Relaxed structures: UGeTe

Films of UGeTe with (100) faces were cut to different thicknesses. Each has the bulk's composition, and bare surfaces. The in-plane lattice was held at the bulk's, and all atoms relaxed.

The (100) surface of UGeTe (I4/mmm), 4.1 Å film, spin-polarized, relaxed in PBEsol:
12
Lattice="16.8588 0 0 0 4.0715 0 0 0 15.036" pbc="T T F"
Ge 0 0 5.671
Te 3.797 2.036 5.788
Te 13.062 2.036 5.788
U 2.24 0 7.371
U 14.619 0 7.371
Ge 0 2.036 7.418
Ge 8.429 0 7.618
U 6.189 2.036 7.665
U 10.669 2.036 7.665
Te 4.633 0 9.248
Te 12.226 0 9.248
Ge 8.429 2.036 9.365

The (100) surface of UGeTe (I4/mmm), 6.1 Å film, spin-polarized, relaxed in PBEsol:
18
Lattice="16.8588 0 0 0 4.0715 0 0 0 17.072" pbc="T T F"
Ge 8.429 0 6.291
Te 3.289 2.036 6.357
Te 13.569 2.036 6.357
U 6.365 2.036 6.561
U 10.494 2.036 6.561
Ge 0 0 7.013
U 2.492 0 8.536
Te 5.556 0 8.536
Te 11.303 0 8.536
U 14.367 0 8.536
Ge 0 2.036 8.536
Ge 8.429 2.036 8.536
Ge 0 0 10.059
U 6.365 2.036 10.511
U 10.494 2.036 10.511
Te 3.289 2.036 10.715
Te 13.569 2.036 10.715
Ge 8.429 0 10.781

The (100) surface of UGeTe (I4/mmm), 8.1 Å film, spin-polarized, relaxed in PBEsol:
24
Lattice="16.8588 0 0 0 4.0715 0 0 0 19.108" pbc="T T F"
Te 3.389 2.036 6.157
Te 13.47 2.036 6.157
Ge 0 0 6.395
Ge 8.429 0 6.79
U 6.361 2.036 6.922
U 10.498 2.036 6.922
U 2.239 0 8.128
U 14.62 0 8.128
Ge 0 2.036 8.139
Te 5.391 0 8.84
Te 11.468 0 8.84
Ge 8.429 2.036 8.938
Ge 0 0 10.17
Te 3.039 2.036 10.268
Te 13.82 2.036 10.268
Ge 8.429 0 10.969
U 6.191 2.036 10.98
U 10.668 2.036 10.98
U 2.069 0 12.186
U 14.79 0 12.186
Ge 0 2.036 12.318
Ge 8.429 2.036 12.713
Te 5.04 0 12.951
Te 11.819 0 12.951
